Relaxed structures: Sr2PdTeO6

In Sr2PdTeO6, one Sr atom in 6 was replaced by Na or La. All runs used one cell of 30 atoms, in which the atoms and the lattice relaxed.

Na substituting for Sr in Sr2PdTeO6 (C2/m), 1 in 6, spin-polarized, relaxed in r2SCAN:
30
Lattice="-3.7094 -2.6932 -4.7313 1.7168 5.3883 -4.6878 7.1323 -2.686 -4.6378" pbc="T T T"
Pd 5.144 0.009 -14.03
O 3.167 -1.351 -10.795
O 3.178 1.355 -10.812
Pd 3.432 0.006 -9.374
O 1.159 -2.717 -8.305
O 6.576 0.017 -8.255
O 1.208 2.705 -8.346
Sr 0.402 0.085 -8.026
Sr 5.87 2.652 -8.034
O 3.677 -4.043 -7.89
O 3.662 -1.346 -7.947
O 3.674 1.35 -7.919
O -1.753 1.371 -7.923
Te 2.57 -2.699 -7.027
Te 7.984 0.009 -6.987
Te 2.559 2.705 -7.022
O 1.449 -1.335 -6.164
Sr -0.724 -2.685 -6.081
O 6.881 -1.353 -6.082
O 1.471 1.355 -6.142
O 1.484 4.054 -6.127
Sr 4.696 -0.005 -6.003
Na -0.608 2.703 -6.002
O -1.464 -0.113 -5.803
O 3.98 2.706 -5.753
O 3.954 -2.582 -5.747
Pd 1.707 0.003 -4.706
Sr -1.293 -0.03 -3.368
O 1.958 -1.348 -3.253
O 1.956 1.351 -3.275

Na substituting for Sr in Sr2PdTeO6 (C2/m), 1 in 6, spin-polarized, relaxed in PBEsol:
30
Lattice="-3.7196 -2.6872 -4.7122 1.7059 5.3761 -4.6564 7.1225 -2.6812 -4.5952" pbc="T T T"
Pd 5.114 0.006 -13.937
O 3.124 -1.34 -10.717
O 3.133 1.344 -10.736
Na 6.489 0.013 -10.559
Pd 3.408 0.008 -9.311
O 1.124 -2.709 -8.256
O 1.18 2.699 -8.3
O 6.537 0.013 -8.185
Sr 0.383 0.084 -7.979
Sr 5.85 2.648 -7.971
O 3.668 -1.334 -7.9
O 3.68 1.34 -7.872
O -1.75 1.371 -7.889
O 3.68 -4.042 -7.845
Te 2.554 -2.692 -6.982
Te 2.545 2.699 -6.976
Te 7.968 0.006 -6.927
Sr -0.733 -2.678 -6.051
O 1.414 -1.324 -6.117
O 1.438 1.343 -6.097
O 1.45 4.053 -6.081
O 6.846 -1.361 -6.021
Sr 4.688 -0.007 -5.961
O -1.462 -0.122 -5.771
O 3.956 -2.571 -5.704
O 3.985 2.703 -5.71
Pd 1.699 0.002 -4.677
Sr -1.304 -0.033 -3.348
O 1.97 1.34 -3.262
O 1.975 -1.337 -3.241

La substituting for Sr in Sr2PdTeO6 (C2/m), 1 in 6, relaxed in r2SCAN:
30
Lattice="-3.5222 -2.7279 -4.7633 1.7895 5.455 -4.8436 7.1084 -2.7328 -4.9276" pbc="T T T"
O 3.394 -1.375 -11.262
O 3.404 1.357 -11.215
La 6.55 -0.003 -11.136
Pd 3.592 -0.022 -9.704
O 6.66 -0.017 -8.743
O 1.3 -2.73 -8.572
O 1.23 2.731 -8.52
Sr 5.9 2.752 -8.363
Sr 0.655 -0.043 -8.282
O 3.784 -4.114 -8.176
O 3.783 -1.394 -8.16
O 3.726 1.359 -8.167
O -1.527 1.38 -8.1
Te 2.692 -2.736 -7.265
Te 2.681 2.725 -7.262
O 6.93 -1.347 -6.462
O 1.641 -1.38 -6.332
O 1.558 1.394 -6.327
O 1.552 4.064 -6.337
Sr 4.754 0.007 -6.249
Sr -0.536 -2.743 -6.145
O 4.112 -2.847 -5.969
O 4.065 2.726 -5.953
O -1.218 0.115 -5.887
Pd 1.786 0.011 -4.821
Sr -1.162 0.018 -3.444
O 1.947 -1.357 -3.306
O 2.001 1.382 -3.3
Te 0.904 2.732 -2.434
Pd -0.002 0.004 -0.014

La substituting for Sr in Sr2PdTeO6 (C2/m), 1 in 6, relaxed in PBEsol:
30
Lattice="-3.5529 -2.7188 -4.7405 1.7654 5.436 -4.7906 7.0918 -2.7242 -4.8456" pbc="T T T"
O 3.313 -1.359 -11.125
O 3.321 1.337 -11.083
La 6.504 -0.003 -11.011
Pd 3.547 -0.022 -9.598
O 6.607 -0.016 -8.634
O 1.237 -2.721 -8.487
O 1.166 2.717 -8.433
Sr 5.866 2.737 -8.254
Sr 0.603 -0.044 -8.197
O 3.769 -4.111 -8.101
O 3.767 -1.374 -8.08
O 3.717 1.34 -8.091
O -1.549 1.389 -8.052
Te 2.654 -2.728 -7.185
Te 2.648 2.714 -7.184
O 6.875 -1.355 -6.352
O 1.579 -1.364 -6.251
O 1.499 4.064 -6.263
Sr 4.728 0.011 -6.17
O 1.504 1.375 -6.246
Sr -0.569 -2.742 -6.096
O 4.102 -2.848 -5.897
O 4.056 2.714 -5.878
O -1.234 0.128 -5.845
Pd 1.761 0.01 -4.766
Sr -1.187 0.023 -3.417
O 1.963 -1.343 -3.282
O 2.007 1.362 -3.269
Te 0.891 2.724 -2.406
Pd -0.002 0.005 -0.017
